Relaxed structures: Mo6IrPt

In Mo6IrPt, one Pt atom in 4 was replaced by Ni, Ag or Pb. All runs used one cell of 32 atoms, in which the atoms and the lattice relaxed.

Mo6IrPt (Pm-3), relaxed in PBE:
{"group": "Pm-3", "cell": {"a": 5.0}, "sites": [["Ir", "1b", 0.5, 0.5, 0.5], ["Mo", "6g", 0, 0.2522, 0.5], ["Pt", "1a", 0, 0, 0]]}

Ni substituting for Pt in Mo6IrPt (Pm-3), 1 in 4, relaxed in PBE:
{"group": "Im-3", "cell": {"a": 9.97}, "sites": [["Ir", "8c", 0.25, 0.25, 0.25], ["Mo", "24g", 0, 0.1244, 0.2441], ["Mo", "24g", 0, 0.3737, 0.2502], ["Ni", "2a", 0, 0, 0], ["Pt", "6b", 0, 0, 0.5]]}

Ni substituting for Pt in Mo6IrPt (Pm-3), 1 in 4, relaxed in r2SCAN:
{"group": "Im-3", "cell": {"a": 9.924}, "sites": [["Ir", "8c", 0.25, 0.25, 0.25], ["Mo", "24g", 0, 0.1243, 0.2437], ["Mo", "24g", 0, 0.3737, 0.2503], ["Ni", "2a", 0, 0, 0], ["Pt", "6b", 0, 0, 0.5]]}

Ag substituting for Pt in Mo6IrPt (Pm-3), 1 in 4, relaxed in PBE:
{"group": "Im-3", "cell": {"a": 10.008}, "sites": [["Ag", "2a", 0, 0, 0], ["Ir", "8c", 0.25, 0.25, 0.25], ["Mo", "24g", 0, 0.1265, 0.2508], ["Mo", "24g", 0, 0.3737, 0.25], ["Pt", "6b", 0, 0, 0.5]]}

Ag substituting for Pt in Mo6IrPt (Pm-3), 1 in 4, relaxed in r2SCAN:
{"group": "Im-3", "cell": {"a": 9.963}, "sites": [["Ag", "2a", 0, 0, 0], ["Ir", "8c", 0.25, 0.25, 0.25], ["Mo", "24g", 0, 0.1269, 0.2504], ["Mo", "24g", 0, 0.3734, 0.25], ["Pt", "6b", 0, 0, 0.5]]}

Pb substituting for Pt in Mo6IrPt (Pm-3), 1 in 4, relaxed in PBE:
{"group": "Im-3", "cell": {"a": 10.043}, "sites": [["Ir", "8c", 0.25, 0.25, 0.25], ["Mo", "24g", 0, 0.1281, 0.2555], ["Mo", "24g", 0, 0.3739, 0.2504], ["Pb", "2a", 0, 0, 0], ["Pt", "6b", 0, 0, 0.5]]}

Pb substituting for Pt in Mo6IrPt (Pm-3), 1 in 4, relaxed in r2SCAN:
{"group": "Im-3", "cell": {"a": 9.999}, "sites": [["Ir", "8c", 0.25, 0.25, 0.25], ["Mo", "24g", 0, 0.1288, 0.255], ["Mo", "24g", 0, 0.3734, 0.2503], ["Pb", "2a", 0, 0, 0], ["Pt", "6b", 0, 0, 0.5]]}
